Relaxed structures from a DFT study of Er on Zr's site in ZrSiO4 (I41/amd)

They can include metastable forms and reference structures, such as a clean host or a free molecule. Learned potentials proposed many of the starting structures, and made any amorphous part.

A periodic cell (ErO64Si16Zr15, charge -1), relaxed in r2SCAN:
96
Lattice="6.6226 -6.6226 5.988 6.6226 6.6226 5.988 -6.6226 -6.6226 5.988" pbc="T T T"
O -1.224 -1.655 2.677
O 1.224 -1.655 2.676
Si 0 -1.656 3.742
Zr 3.313 1.656 3.741
O 3.298 -2.877 4.16
O 3.298 -0.436 4.162
O 0.001 -2.881 4.806
O 0 -0.432 4.808
Zr 0 -4.967 5.242
Si 3.278 -1.657 5.237
O -4.525 -4.972 5.66
O -2.089 -4.965 5.668
O 2.089 -4.966 5.667
O 4.527 -4.972 5.66
O 2.091 1.652 5.668
O 4.526 1.66 5.66
O 2.045 -1.657 6.292
O 4.456 -1.657 6.329
Si -3.311 -4.967 6.736
Si 3.312 -4.968 6.735
Zr 0 -1.658 6.744
Er 6.623 -1.656 6.736
Si 3.313 1.655 6.736
Zr 6.622 4.967 6.727
O 6.624 -3.822 7.143
O 6.623 0.51 7.142
O 0.001 -6.187 7.168
O 6.622 -6.233 7.18
O 0 -3.751 7.159
O 6.624 2.923 7.183
O -3.313 -6.19 7.803
O 3.314 -6.19 7.803
O -3.306 -3.753 7.813
O 3.307 -3.754 7.811
O 3.307 0.439 7.812
O 3.314 2.877 7.804
Zr -3.312 -8.278 8.231
Zr 3.312 -8.279 8.229
Si 0.001 -4.965 8.238
Si 6.623 -5.001 8.235
Zr 3.326 -1.657 8.227
Si 6.623 1.688 8.234
O -1.225 -8.279 8.636
O 1.225 -8.28 8.637
O -1.223 -1.656 8.661
O 1.223 -1.656 8.661
O 5.363 -1.657 8.74
O 7.882 -1.656 8.74
O -1.227 -4.953 9.298
O 1.227 -4.952 9.298
O 5.403 -4.98 9.311
O 7.843 -4.982 9.311
O 5.403 1.667 9.311
O 7.843 1.667 9.311
Si 0 -8.28 9.711
Zr 3.309 -4.966 9.729
Si 0 -1.657 9.73
Si 6.623 -1.657 9.748
Zr 3.311 1.653 9.729
Zr 9.936 1.653 9.73
O 3.325 -9.498 10.148
O 3.325 -7.059 10.149
O 3.295 -2.884 10.163
O 9.95 -2.884 10.163
O 3.296 -0.429 10.163
O 9.951 -0.429 10.162
O -0.002 -9.538 10.72
O 0.001 -7.021 10.72
O 0 -2.88 10.799
O 6.623 -2.881 10.822
O 0 -0.433 10.799
O 6.622 -0.432 10.823
Zr 0.001 -11.575 11.234
Si 3.346 -8.279 11.225
Zr 0 -4.983 11.234
Zr 6.624 -4.969 11.229
Si 3.309 -1.656 11.223
Si 9.937 -1.656 11.223
O 2.097 -4.962 11.647
O 4.534 -4.97 11.656
O 2.167 -8.28 12.317
O 4.579 -8.279 12.279
O 2.094 -1.657 12.301
O 4.53 -1.657 12.292
O 8.715 -1.656 12.291
O 11.152 -1.656 12.301
Si 3.311 -4.968 12.723
Zr 6.623 -1.656 12.724
O 6.624 -6.186 13.146
O 6.623 -3.749 13.156
O 3.316 -6.183 13.799
O 3.309 -3.746 13.792
Zr 3.297 -8.28 14.215
Si 6.623 -4.971 14.225
O 5.396 -4.984 15.284
O 7.85 -4.984 15.285

A periodic cell (ErO64Si16Zr15, charge +1), relaxed in r2SCAN:
96
Lattice="6.6226 -6.6226 5.988 6.6226 6.6226 5.988 -6.6226 -6.6226 5.988" pbc="T T T"
O -1.195 -1.71 2.649
O 1.239 -1.669 2.717
Si -0.012 -1.678 3.753
Zr 3.306 1.643 3.76
O 3.305 -2.855 4.166
O 3.254 -0.429 4.171
O -0.079 -2.882 4.846
O -0.089 -0.464 4.832
Zr -0.011 -4.982 5.238
Si 3.216 -1.645 5.245
O -4.531 -4.952 5.669
O -2.096 -4.945 5.673
O 2.079 -4.904 5.654
O 4.522 -4.945 5.658
O 4.54 1.625 5.663
O 2.094 1.657 5.679
O 1.98 -1.673 6.293
O 4.401 -1.594 6.331
Si -3.316 -4.939 6.747
Si 3.301 -4.932 6.724
Zr -0.043 -1.672 6.734
Si 3.322 1.647 6.743
Er 6.451 -1.749 6.828
Zr 6.667 4.954 6.756
O 6.598 0.486 7.096
O 6.618 -6.259 7.199
O 0.047 -6.2 7.158
O 6.662 -3.855 7.162
O -0.066 -3.754 7.197
O 6.639 2.893 7.171
O -3.292 -6.162 7.821
O 3.293 -6.169 7.761
O -3.357 -3.713 7.824
O 3.314 -3.72 7.811
O 3.285 0.437 7.827
O 3.353 2.874 7.8
Zr 3.377 -8.269 8.158
Si 0.009 -4.995 8.245
Si 6.612 1.647 8.225
Zr -3.295 -8.262 8.257
Si 6.637 -5.03 8.256
Zr 3.289 -1.633 8.262
O 1.288 -8.432 8.578
O 1.212 -1.666 8.649
O -1.214 -1.657 8.666
O 7.885 -1.675 8.669
O -1.157 -8.149 8.76
O 5.359 -1.676 8.773
O 1.234 -4.954 9.311
O 5.415 -4.959 9.319
O 7.846 -5.027 9.339
O 5.395 1.635 9.306
O 7.829 1.654 9.305
O -1.18 -5.082 9.362
Si 0.123 -8.472 9.67
Zr 3.335 -4.906 9.708
Si 0.018 -1.658 9.733
Si 6.651 -1.672 9.745
Zr 3.301 1.658 9.733
Zr 9.925 1.686 9.731
O 3.465 -7.002 10.007
O 3.269 -9.471 10.132
O 3.301 -2.854 10.184
O 9.993 -2.877 10.183
O 3.297 -0.418 10.186
O 9.966 -0.424 10.183
O -0.065 -9.591 10.771
O 0.657 -7.211 10.791
O 0.013 -2.88 10.805
O 6.676 -2.888 10.824
O 0.023 -0.458 10.814
O 6.669 -0.447 10.812
Si 3.277 -8.174 11.061
Zr 6.614 -4.981 11.246
Si 9.975 -1.65 11.242
Zr -0.007 -11.644 11.252
Zr 0.033 -4.888 11.262
Si 3.336 -1.637 11.257
O 2.11 -4.941 11.645
O 1.709 -7.812 11.698
O 4.532 -4.977 11.663
O 8.746 -1.654 12.281
O 11.196 -1.651 12.295
O 2.124 -1.647 12.34
O 4.562 -1.642 12.328
O 4.202 -8.252 12.358
Si 3.316 -4.962 12.737
Zr 6.655 -1.666 12.703
O 6.605 -6.212 13.145
O 6.581 -3.757 13.174
O 3.246 -6.193 13.804
O 3.341 -3.74 13.81
Si 6.605 -4.998 14.228
Zr 3.343 -8.256 14.354
O 5.383 -5.032 15.292
O 7.833 -4.981 15.292

A periodic cell (ErO168Si42Zr41, charge -1), relaxed in r2SCAN:
252
Lattice="-13.2452 0 5.988 -6.6226 -13.2452 0 3.3113 3.3113 14.9701" pbc="T T T"
O -4.447 -8.278 0.345
Si -3.309 -4.966 0.749
O -6.622 -12.872 1.196
O -6.622 -10.454 1.153
O -9.93 -12.812 1.819
O -3.3 -6.178 1.829
O -3.314 -3.744 1.82
Si -6.622 -11.632 2.244
Si -6.623 -4.925 2.244
Zr -3.311 -1.655 2.248
O -7.879 -8.28 2.75
O -1.223 -1.673 2.676
O -5.399 -1.637 2.676
O -5.362 -8.279 2.75
O -12.026 -11.594 3.318
O -7.838 -11.611 3.327
O -7.839 -4.945 3.326
O -5.407 -4.945 3.326
Zr -9.931 -11.585 3.743
Zr -9.931 -4.972 3.744
Zr -3.315 -4.972 3.744
Si -6.621 -1.647 3.744
Si -6.621 -8.279 3.759
O -9.95 -9.507 4.178
O -9.951 -7.051 4.178
O -3.29 -7.051 4.18
O -9.933 -2.877 4.166
O -3.312 -2.877 4.17
O -3.309 -0.435 4.17
O -13.225 -9.5 4.81
O -6.62 -9.5 4.84
O -13.225 -7.056 4.81
O -6.621 -7.058 4.839
O -6.621 -2.868 4.816
O -6.622 -0.431 4.821
O -0.002 -0.444 4.817
Zr -13.243 -11.585 5.239
Zr -6.622 -11.587 5.242
Si -9.932 -8.279 5.237
Zr -13.244 -4.971 5.238
Zr -6.622 -4.971 5.242
Si -9.933 -1.658 5.239
Si -3.311 -1.656 5.239
O -17.766 -11.599 5.657
O -15.331 -11.588 5.668
O -11.154 -11.596 5.667
O -8.713 -11.589 5.669
O -11.154 -4.961 5.667
O -8.714 -4.967 5.668
O -4.532 -4.967 5.668
O -2.092 -4.962 5.669
O -15.275 -8.279 6.29
O -11.144 -8.28 6.321
O -8.714 -8.279 6.313
O -4.524 -8.28 6.314
O -11.15 -1.665 6.313
O -8.713 -1.657 6.312
O -4.53 -1.655 6.312
O -2.092 -1.657 6.312
Si -16.554 -11.592 6.737
Si -9.933 -11.591 6.737
Zr -13.233 -8.28 6.742
Zr -6.62 -8.278 6.738
Si -9.934 -4.967 6.738
Si -3.313 -4.967 6.739
Zr -13.245 -1.666 6.731
Zr -6.622 -1.656 6.734
O -13.237 -10.373 7.163
O -6.623 -10.371 7.169
O -13.238 -6.19 7.164
O -6.626 -6.187 7.168
O -13.246 -3.755 7.161
O -6.627 -3.746 7.161
O -6.623 0.434 7.165
O 0 0.433 7.162
O -16.545 -10.38 7.818
O -9.933 -10.373 7.811
O -9.935 -6.187 7.81
O -3.313 -6.188 7.808
O -9.933 -3.749 7.812
O -3.314 -3.745 7.808
O -9.934 0.431 7.807
O -3.311 0.435 7.808
Si -13.244 -11.592 8.235
Zr -16.573 -8.278 8.226
Zr -9.931 -8.279 8.233
Zr -3.312 -8.277 8.234
Si -13.245 -4.972 8.235
Si -6.626 -4.965 8.233
Zr -9.936 -1.657 8.235
Zr -3.312 -1.657 8.234
Si 0 1.653 8.234
O -14.463 -8.281 8.657
O -12.02 -8.281 8.668
O -7.844 -8.279 8.659
O -5.402 -8.281 8.659
O -12.022 -1.674 8.666
O -7.843 -1.657 8.657
O -5.405 -1.654 8.658
O -1.22 -1.655 8.657
O -18.651 -11.612 9.315
O -14.462 -11.594 9.309
O -12.024 -11.591 9.306
O -14.463 -4.965 9.309
O -12.025 -4.97 9.307
O -7.845 -4.965 9.307
O -5.405 -4.963 9.3
O -1.22 1.65 9.306
O 1.219 1.653 9.307
Zr -16.559 -11.585 9.732
Si -13.249 -8.281 9.73
Si -6.623 -8.28 9.729
Zr -9.934 -4.968 9.733
Zr -3.315 -4.968 9.729
Si -13.246 -1.664 9.732
Si -6.624 -1.655 9.73
Si -0.001 -1.655 9.73
Zr -3.31 1.654 9.731
O -3.313 -0.435 10.148
O -16.536 -9.507 10.168
O -9.931 -9.5 10.156
O -9.932 -7.059 10.156
O -3.312 -7.065 10.154
O -9.932 -2.876 10.159
O -3.313 -2.869 10.153
O -9.931 -0.436 10.155
O -13.246 -9.499 10.805
O -6.629 -9.501 10.799
O -13.247 -7.061 10.804
O -6.624 -7.059 10.799
O -13.245 -2.881 10.808
O -6.625 -2.875 10.799
O -6.628 -0.434 10.8
O 0.005 -0.434 10.799
Si -16.55 -8.279 11.226
Si -9.933 -8.28 11.227
Si -3.311 -8.284 11.229
Zr -13.25 -4.97 11.227
Zr -6.62 -4.968 11.225
Si -9.933 -1.654 11.228
Si -3.312 -1.65 11.23
Zr -6.624 1.654 11.228
Zr 0 1.656 11.229
O -11.161 -4.968 11.648
O -4.533 -4.967 11.628
O -2.092 -4.967 11.627
O -2.093 1.653 11.65
O -17.776 -11.593 11.656
O -15.335 -11.595 11.655
O -8.723 -4.967 11.651
O -4.532 1.655 11.651
O 2.092 1.658 11.651
O -15.335 -8.279 12.306
O -11.155 -8.279 12.296
O -8.714 -8.277 12.3
O -4.54 -8.299 12.288
O -11.155 -1.653 12.298
O -8.715 -1.653 12.301
O -4.54 -1.635 12.288
O -2.084 -1.635 12.288
Zr -13.247 -8.278 12.725
Zr -6.618 -8.275 12.723
Si -9.944 -4.966 12.723
Si -3.312 -4.967 12.709
Zr -13.246 -1.657 12.723
Zr -6.618 -1.659 12.723
Zr -0.005 -1.659 12.723
Si -9.934 1.654 12.725
Si -3.312 1.652 12.725
O -13.247 -10.369 13.149
O -6.628 -10.371 13.147
O -13.246 -6.186 13.148
O -6.645 -6.183 13.14
O -6.646 -3.75 13.139
O -13.245 -3.748 13.149
O -6.628 0.438 13.147
O 0.003 0.437 13.146
O -3.312 -6.226 13.717
O -3.312 -3.708 13.717
O -16.556 -10.371 13.796
O -9.935 -10.365 13.789
O -9.954 -6.189 13.79
O -9.955 -3.743 13.789
O -9.935 0.435 13.798
O -3.312 0.437 13.798
Zr -9.935 -8.274 14.22
Zr -3.311 -8.261 14.23
Si -13.25 -4.967 14.221
Si -6.665 -4.966 14.222
Zr -9.936 -1.657 14.221
Zr -3.311 -1.673 14.23
Si -6.625 1.656 14.221
Si 0 1.656 14.22
O -14.465 -8.28 14.647
O -12.028 -8.278 14.644
O -7.848 -8.275 14.648
O -5.413 -8.288 14.638
O -12.028 -1.654 14.643
O -7.848 -1.657 14.649
O -5.414 -1.645 14.637
O -1.21 -1.645 14.639
O -14.472 -4.967 15.285
O -12.034 -4.967 15.296
O -7.905 -4.965 15.269
O -5.486 -4.967 15.313
O 1.218 1.649 15.293
O -7.845 1.656 15.292
O -5.406 1.662 15.294
O -1.219 1.663 15.293
Si -13.245 -8.279 15.719
Si -6.624 -8.279 15.718
Zr -9.945 -4.965 15.725
Er -3.311 -4.967 15.719
Si -6.625 -1.653 15.718
Zr -9.935 1.658 15.719
Zr -3.311 1.667 15.713
O -16.556 -9.499 16.137
O -9.936 -9.49 16.141
O -9.942 -7.056 16.144
O -9.942 -2.869 16.142
O -3.312 -2.792 16.123
O -9.937 -0.433 16.144
O -3.312 -0.374 16.165
O -13.241 -9.499 16.789
O -13.245 -7.058 16.788
O -6.633 -7.067 16.798
O -13.247 -2.875 16.787
O -6.632 -2.865 16.798
O -6.622 -0.43 16.788
Si -9.936 -8.274 17.217
Zr -13.25 -4.967 17.213
Zr -6.603 -4.967 17.206
Si -9.936 -1.652 17.216
Zr -6.62 1.658 17.218
O -11.15 -4.965 17.646
O -8.709 -4.965 17.633
O -8.714 1.657 17.639
O -4.533 1.674 17.646
O -15.329 -8.298 18.277
O -11.155 -8.277 18.29
O -11.156 -1.656 18.288
O -8.715 -1.65 18.287
Zr -13.251 -8.276 18.712
Si -9.92 -4.966 18.711
Si -9.933 1.66 18.713
O -13.226 -6.184 19.13
O -13.226 -3.75 19.129
O -6.62 2.874 19.139
O -9.934 0.432 19.779
O -9.933 2.874 19.787
Si -13.204 -4.967 20.212
O -12.021 -1.659 20.637

A periodic cell (ErO168Si42Zr41, charge +1), relaxed in r2SCAN:
252
Lattice="-13.2452 0 5.988 -6.6226 -13.2452 0 3.3113 3.3113 14.9701" pbc="T T T"
Si -3.306 -4.977 0.751
O -6.632 -12.893 1.193
O -6.608 -10.488 1.173
O -9.944 -12.804 1.824
O -3.363 -6.201 1.831
O -3.305 -3.756 1.822
Si -6.628 -4.956 2.224
Zr -3.31 -1.651 2.241
Si -6.626 -11.671 2.262
O -5.368 -8.282 2.685
O -1.224 -1.682 2.668
O -5.402 -1.641 2.674
O -7.889 -8.293 2.781
O -12.038 -11.569 3.327
O -7.847 -11.621 3.332
O -7.842 -4.974 3.307
O -5.412 -4.969 3.307
Zr -9.94 -11.587 3.748
Zr -9.932 -4.967 3.74
Zr -3.325 -4.947 3.744
Si -6.623 -1.653 3.746
Si -6.603 -8.284 3.765
O -9.973 -9.502 4.181
O -9.967 -7.054 4.179
O -3.28 -7.059 4.211
O -9.931 -2.875 4.166
O -3.322 -2.872 4.162
O -3.318 -0.433 4.164
O -13.315 -9.488 4.835
O -6.583 -9.506 4.832
O -13.323 -7.079 4.821
O -6.59 -7.06 4.833
O -6.623 -2.875 4.815
O -6.629 -0.435 4.82
O -0.004 -0.449 4.81
Zr -13.258 -11.601 5.245
Zr -6.629 -11.595 5.247
Si -9.953 -8.278 5.244
Zr -13.244 -4.974 5.23
Zr -6.626 -4.968 5.237
Si -9.932 -1.656 5.24
Si -3.317 -1.651 5.236
O -17.782 -11.583 5.656
O -15.351 -11.553 5.672
O -11.17 -11.588 5.674
O -8.726 -11.586 5.667
O -11.159 -4.974 5.667
O -8.714 -4.97 5.66
O -4.532 -4.966 5.656
O -2.091 -4.96 5.658
O -11.185 -8.277 6.312
O -8.731 -8.279 6.313
O -4.525 -8.28 6.339
O -11.151 -1.664 6.312
O -8.713 -1.652 6.315
O -4.534 -1.651 6.311
O -2.096 -1.656 6.303
O -15.669 -8.253 6.363
Si -16.575 -11.559 6.743
Si -9.945 -11.587 6.739
Zr -13.244 -8.288 6.726
Zr -6.626 -8.277 6.746
Si -9.933 -4.969 6.733
Si -3.312 -4.967 6.727
Zr -13.244 -1.698 6.733
Zr -6.623 -1.658 6.742
O -13.274 -10.362 7.167
O -6.634 -10.364 7.165
O -13.268 -6.217 7.157
O -6.611 -6.183 7.173
O -13.25 -3.779 7.152
O -6.61 -3.748 7.169
O -6.631 0.44 7.161
O -0.002 0.446 7.151
O -9.942 -10.367 7.811
O -16.634 -10.328 7.813
O -9.932 -6.189 7.805
O -3.315 -6.185 7.806
O -9.928 -3.748 7.805
O -3.319 -3.747 7.8
O -3.318 0.439 7.815
O -9.937 0.46 7.81
Si -13.257 -11.589 8.236
Si -6.628 -11.585 8.232
Zr -9.928 -8.279 8.239
Si -13.254 -4.993 8.228
Si -6.611 -4.965 8.245
Zr -9.932 -1.652 8.227
Zr -3.309 -1.65 8.227
Zr -3.312 -8.287 8.251
Zr -16.524 -8.267 8.376
O -14.452 -8.288 8.646
O -12.026 -8.289 8.643
O -1.222 -1.619 8.63
O -7.843 -8.264 8.662
O -5.406 -8.279 8.661
O -12.021 -1.677 8.656
O -5.396 -1.661 8.657
O -7.836 -1.649 8.663
O -18.655 -11.643 9.327
O -14.479 -11.587 9.305
O -12.035 -11.585 9.305
O -14.478 -4.989 9.294
O -12.03 -4.985 9.292
O -7.831 -4.964 9.315
O -5.394 -4.964 9.335
O -1.225 1.655 9.305
O 1.218 1.663 9.301
Zr -16.571 -11.606 9.742
Si -13.227 -8.288 9.729
Si -6.622 -8.266 9.734
Zr -9.93 -4.967 9.718
Zr -3.3 -4.967 9.69
Si -13.245 -1.668 9.722
Si -6.613 -1.656 9.731
Si 0 -1.627 9.695
Zr -3.316 1.653 9.731
O -9.935 -7.061 10.148
O -9.924 -2.877 10.146
O -9.926 -0.439 10.146
O -16.522 -9.498 10.199
O -9.934 -9.5 10.154
O -3.353 -7.061 10.17
O -3.264 -2.889 10.15
O -3.34 -0.446 10.174
O -13.247 -9.505 10.799
O -6.634 -9.489 10.802
O -13.246 -7.067 10.791
O -6.603 -7.047 10.809
O -13.246 -2.886 10.791
O -6.608 -2.874 10.806
O -6.591 -0.442 10.812
O 0.007 -0.418 10.784
Si -9.93 -8.277 11.224
Si -3.323 -8.299 11.229
Zr -13.245 -4.969 11.204
Zr -6.629 -4.958 11.244
Si -9.926 -1.659 11.219
Si -3.295 -1.678 11.232
Zr -6.625 1.652 11.229
Zr 0.003 1.678 11.219
Si -16.543 -8.279 11.277
O -2.035 -5.115 11.557
O -11.153 -4.965 11.63
O -8.714 -4.969 11.641
O 2.093 1.647 11.644
O -17.774 -11.592 11.654
O -15.334 -11.605 11.654
O -4.476 -4.849 11.746
O -4.531 1.663 11.654
O -2.09 1.662 11.651
O -15.322 -8.278 12.332
O -11.151 -8.279 12.293
O -8.712 -8.271 12.296
O -4.542 -8.327 12.298
O -11.147 -1.652 12.286
O -8.706 -1.651 12.292
O -2.073 -1.634 12.3
O -4.482 -1.764 12.352
Zr -13.233 -8.286 12.726
Zr -6.624 -8.277 12.728
Si -3.195 -5.164 12.658
Si -9.94 -4.963 12.709
Zr -6.622 -1.657 12.727
Zr -13.242 -1.647 12.703
Zr 0.024 -1.603 12.682
Si -9.931 1.652 12.726
Si -3.309 1.683 12.719
O -13.246 -10.377 13.146
O -6.628 -10.361 13.149
O -13.237 -6.19 13.116
O -6.639 -6.179 13.146
O -13.237 -3.738 13.117
O -6.682 -3.744 13.143
O 0.006 0.455 13.141
O -6.604 0.43 13.152
O -16.552 -10.372 13.796
O -9.931 -10.353 13.797
O -3.361 -6.286 13.76
O -9.948 -6.183 13.78
O -2.655 -3.901 13.776
O -9.943 -3.743 13.778
O -9.931 0.434 13.797
O -3.31 0.46 13.798
Zr -9.932 -8.264 14.217
Zr -3.323 -8.345 14.242
Si -13.244 -4.963 14.169
Si -6.696 -4.961 14.217
Zr -9.929 -1.655 14.209
Zr -3.279 -1.554 14.249
Si -6.617 1.653 14.223
Si -0.001 1.668 14.222
O -12.023 -8.289 14.636
O -7.848 -8.265 14.649
O -7.832 -1.658 14.641
O -5.392 -1.667 14.64
O -12.022 -1.631 14.619
O -1.198 -1.633 14.628
O -14.463 -8.276 14.655
O -5.413 -8.288 14.65
O -1.604 -4.498 14.676
O -14.461 -4.964 15.236
O -12.027 -4.967 15.247
O -7.908 -4.98 15.29
O -5.505 -4.913 15.295
O -7.838 1.651 15.292
O -5.396 1.661 15.294
O -1.222 1.663 15.292
O 1.218 1.65 15.293
Si -13.237 -8.289 15.716
Si -6.63 -8.272 15.724
Zr -9.943 -4.967 15.705
Si -6.614 -1.661 15.717
Zr -9.932 1.648 15.711
Zr -3.311 1.698 15.733
Er -3.467 -5.058 15.814
O -16.553 -9.506 16.133
O -9.944 -7.051 16.139
O -9.942 -2.88 16.134
O -3.328 -2.806 16.064
O -9.918 -0.441 16.132
O -3.302 -0.388 16.15
O -9.936 -9.48 16.15
O -13.259 -2.86 16.725
O -13.24 -9.504 16.793
O -13.218 -7.064 16.777
O -6.623 -7.051 16.796
O -6.637 -2.874 16.798
O -6.611 -0.438 16.785
Zr -13.207 -4.96 17.109
Si -9.942 -8.261 17.221
Zr -6.651 -4.96 17.236
Si -9.923 -1.659 17.203
Zr -6.622 1.652 17.214
O -11.152 -5.001 17.604
O -8.712 1.641 17.634
O -4.531 1.667 17.644
O -8.724 -4.965 17.662
O -15.34 -8.297 18.279
O -11.162 -8.27 18.295
O -8.713 -1.676 18.286
O -11.145 -1.637 18.271
Zr -13.255 -8.286 18.708
Si -9.96 -4.977 18.706
Si -9.933 1.633 18.702
O -13.102 -3.697 18.976
O -13.296 -6.163 19.1
O -6.623 2.877 19.14
O -9.935 0.413 19.774
O -9.931 2.842 19.783
Si -13.281 -4.868 20.035
O -12.021 -1.678 20.634

A periodic cell (ErO64Si16Zr15, charge +1), relaxed in HSE06:
96
Lattice="6.6226 -6.6226 5.988 6.6226 6.6226 5.988 -6.6226 -6.6226 5.988" pbc="T T T"
O -1.193 -1.707 2.648
O 1.235 -1.668 2.714
Si -0.012 -1.677 3.753
Zr 3.308 1.641 3.762
O 3.3 -2.854 4.162
O 3.261 -0.433 4.167
O -0.08 -2.878 4.848
O -0.088 -0.468 4.837
Zr -0.008 -4.981 5.242
Si 3.212 -1.646 5.244
O -4.525 -4.948 5.665
O -2.099 -4.944 5.67
O 2.084 -4.905 5.651
O 4.521 -4.941 5.653
O 4.538 1.625 5.659
O 2.102 1.652 5.676
O 1.975 -1.67 6.291
O 4.384 -1.597 6.342
Si -3.315 -4.937 6.748
Si 3.303 -4.931 6.723
Zr -0.036 -1.673 6.727
Si 3.325 1.645 6.744
Er 6.448 -1.747 6.831
Zr 6.665 4.961 6.761
O 6.601 0.506 7.086
O 6.62 -6.261 7.201
O 0.045 -6.194 7.16
O 6.66 -3.87 7.155
O -0.062 -3.757 7.189
O 6.639 2.9 7.17
O -3.291 -6.158 7.826
O 3.297 -6.162 7.763
O -3.356 -3.718 7.833
O 3.317 -3.721 7.815
O 3.289 0.439 7.834
O 3.354 2.868 7.804
Zr 3.377 -8.269 8.152
Si 0.01 -4.99 8.247
Si 6.613 1.654 8.225
Zr -3.297 -8.262 8.263
Si 6.638 -5.033 8.259
Zr 3.286 -1.633 8.267
O 1.284 -8.437 8.566
O 1.21 -1.665 8.647
O -1.15 -8.169 8.745
O -1.208 -1.656 8.659
O 7.883 -1.673 8.679
O 5.359 -1.673 8.784
O 5.419 -4.96 9.325
O 7.844 -5.027 9.345
O 1.232 -4.944 9.316
O 5.4 1.636 9.309
O 7.824 1.658 9.309
O -1.175 -5.07 9.367
Si 0.125 -8.483 9.661
Zr 3.334 -4.909 9.703
Si 0.017 -1.654 9.732
Zr 3.302 1.659 9.733
Zr 9.925 1.685 9.736
Si 6.651 -1.67 9.754
O 3.46 -7.007 10
O 3.269 -9.465 10.122
O 3.297 -2.851 10.182
O 10 -2.873 10.181
O 3.292 -0.421 10.184
O 9.974 -0.429 10.178
O -0.059 -9.601 10.761
O 0.672 -7.231 10.784
O 0.012 -2.871 10.809
O 6.672 -2.881 10.836
O 0.023 -0.458 10.815
O 6.666 -0.45 10.824
Si 3.268 -8.174 11.057
Zr 6.617 -4.981 11.244
Si 9.975 -1.65 11.242
Zr -0.006 -11.645 11.251
Zr 0.033 -4.877 11.261
Si 3.335 -1.637 11.258
O 2.112 -4.941 11.643
O 1.687 -7.813 11.657
O 4.528 -4.98 11.66
O 8.752 -1.652 12.284
O 11.193 -1.651 12.301
O 2.128 -1.647 12.347
O 4.555 -1.643 12.335
O 4.173 -8.25 12.364
Si 3.315 -4.965 12.738
Zr 6.656 -1.664 12.704
O 6.605 -6.21 13.141
O 6.585 -3.767 13.167
O 3.246 -6.188 13.815
O 3.34 -3.746 13.816
Si 6.607 -5 14.228
Zr 3.345 -8.259 14.364
O 5.387 -5.033 15.293
O 7.832 -4.988 15.295

A periodic cell (ErO64Si16Zr15, charge -1), relaxed in HSE06:
96
Lattice="6.6226 -6.6226 5.988 6.6226 6.6226 5.988 -6.6226 -6.6226 5.988" pbc="T T T"
O -1.22 -1.656 2.674
O 1.221 -1.656 2.673
Si 0 -1.656 3.742
Zr 3.313 1.657 3.741
O 3.294 -2.872 4.154
O 3.294 -0.441 4.155
O 0 -2.878 4.81
O 0 -0.436 4.811
Zr 0.001 -4.965 5.246
Si 3.265 -1.657 5.235
O -4.521 -4.971 5.654
O -2.094 -4.966 5.664
O 2.094 -4.966 5.664
O 4.522 -4.971 5.655
O 2.095 1.652 5.664
O 4.521 1.658 5.655
O 2.037 -1.656 6.293
O 4.43 -1.656 6.336
Si -3.311 -4.967 6.736
Si 3.312 -4.968 6.736
Zr 0.001 -1.658 6.744
Er 6.623 -1.657 6.737
Si 3.312 1.654 6.737
Zr 6.622 4.966 6.726
O 6.623 -3.848 7.136
O 6.623 0.535 7.135
O 0 -6.182 7.166
O 6.623 -6.243 7.179
O 0 -3.754 7.155
O 6.623 2.931 7.179
O -3.313 -6.186 7.807
O 3.314 -6.185 7.808
O -3.308 -3.758 7.817
O 3.308 -3.758 7.816
O 3.308 0.444 7.817
O 3.314 2.872 7.808
Zr -3.314 -8.278 8.228
Zr 3.315 -8.279 8.225
Si 0 -4.964 8.238
Si 6.623 -5.014 8.236
Zr 3.323 -1.657 8.227
Si 6.623 1.701 8.235
O -1.221 -8.28 8.626
O 1.221 -8.28 8.627
O -1.218 -1.656 8.657
O 1.218 -1.656 8.657
O 5.362 -1.657 8.75
O 7.884 -1.656 8.75
O -1.223 -4.951 9.301
O 1.223 -4.95 9.302
O 5.408 -4.986 9.317
O 7.838 -4.986 9.317
O 5.409 1.672 9.317
O 7.837 1.672 9.317
Si 0 -8.279 9.704
Zr 3.309 -4.966 9.728
Si 0 -1.657 9.73
Zr 3.31 1.653 9.73
Zr 9.936 1.652 9.732
Si 6.623 -1.657 9.755
O 3.33 -9.493 10.142
O 3.329 -7.064 10.143
O 3.294 -2.88 10.159
O 9.952 -2.88 10.159
O 3.294 -0.433 10.158
O 9.952 -0.433 10.158
O 0 -9.54 10.71
O 0.001 -7.019 10.709
O 0 -2.875 10.802
O 6.623 -2.877 10.833
O 0 -0.438 10.802
O 6.622 -0.436 10.833
Zr 0 -11.579 11.234
Si 3.358 -8.279 11.224
Zr 0 -4.979 11.233
Zr 6.624 -4.971 11.231
Si 3.307 -1.656 11.222
Si 9.939 -1.656 11.222
O 2.102 -4.965 11.642
O 4.529 -4.97 11.652
O 2.192 -8.279 12.324
O 4.587 -8.279 12.281
O 2.098 -1.657 12.305
O 4.525 -1.657 12.294
O 8.721 -1.656 12.294
O 11.148 -1.656 12.305
Si 3.311 -4.969 12.724
Zr 6.623 -1.656 12.724
O 6.623 -6.181 13.142
O 6.623 -3.755 13.153
O 3.315 -6.178 13.805
O 3.309 -3.751 13.796
Zr 3.3 -8.28 14.215
Si 6.623 -4.972 14.226
O 5.4 -4.985 15.289
O 7.846 -4.985 15.29
